Relaxed structures: Cu2CdSnS2Se2

In Cu2CdSnS2Se2, every Sn atom was replaced by Ti or Pb. Each began in the structure of Cu2CdSnS2Se2, and the atoms and the lattice relaxed within its symmetry.

Cu2CdSnS2Se2 (Fmm2), relaxed in HISS+SOC (our DFT code):
{"group": "Fmm2", "cell": {"a": 8.057, "b": 8.108, "c": 11.176}, "sites": [["Cd", "4a", 0, 0, 0.7702], ["Cu", "8b", 0.25, 0.25, 0.4997], ["S", "8d", 0.2367, 0, 0.3967], ["Se", "8c", 0, 0.2443, 0.1258], ["Sn", "4a", 0, 0, 0.2641]]}

Cu2CdSnS2Se2 (Fmm2), relaxed in LDA (CP2K):
{"group": "Fmm2", "cell": {"a": 7.936, "b": 7.943, "c": 11.063}, "sites": [["Cd", "4a", 0, 0, 0.2303], ["Cu", "8b", 0.25, 0.25, 0.0003], ["S", "8c", 0, 0.2403, 0.5971], ["Se", "8d", 0.2471, 0, 0.8804], ["Sn", "4a", 0, 0, 0.7355]]}

Cu2CdTiS2Se2 (Fmm2), relaxed in r2SCAN (our DFT code):
{"group": "Fmm2", "cell": {"a": 7.955, "b": 7.966, "c": 10.91}, "sites": [["Cd", "4a", 0, 0, 0.234], ["Cu", "8b", 0.25, 0.25, 0.0019], ["S", "8c", 0, 0.2327, 0.6044], ["Se", "8d", 0.2299, 0, 0.8729], ["Ti", "4a", 0, 0, 0.7289]]}

Cu2CdTiS2Se2 (Fmm2), relaxed in LDA (CP2K):
{"group": "Fmm2", "cell": {"a": 7.791, "b": 7.813, "c": 10.813}, "sites": [["Cd", "4a", 0, 0, 0.2356], ["Cu", "8b", 0.25, 0.25, 0.0016], ["S", "8c", 0, 0.2337, 0.6032], ["Se", "8d", 0.2287, 0, 0.8742], ["Ti", "4a", 0, 0, 0.7277]]}

Cu2CdPbS2Se2 (Fmm2), relaxed in HISS+SOC (our DFT code):
{"group": "Fmm2", "cell": {"a": 8.12, "b": 8.153, "c": 11.294}, "sites": [["Cd", "4a", 0, 0, 0.772], ["Cu", "8b", 0.25, 0.25, 0.4999], ["Pb", "4a", 0, 0, 0.2621], ["S", "8d", 0.243, 0, 0.4003], ["Se", "8c", 0, 0.2477, 0.6221]]}

Cu2CdPbS2Se2 (Fmm2), relaxed in LDA (CP2K):
{"group": "Fmm2", "cell": {"a": 7.976, "b": 8.016, "c": 11.219}, "sites": [["Cd", "4a", 0, 0, 0.23], ["Cu", "8b", 0.25, 0.25, 0.4995], ["Pb", "4a", 0, 0, 0.7364], ["S", "8c", 0, 0.2493, 0.5933], ["Se", "8d", 0.2444, 0, 0.3846]]}
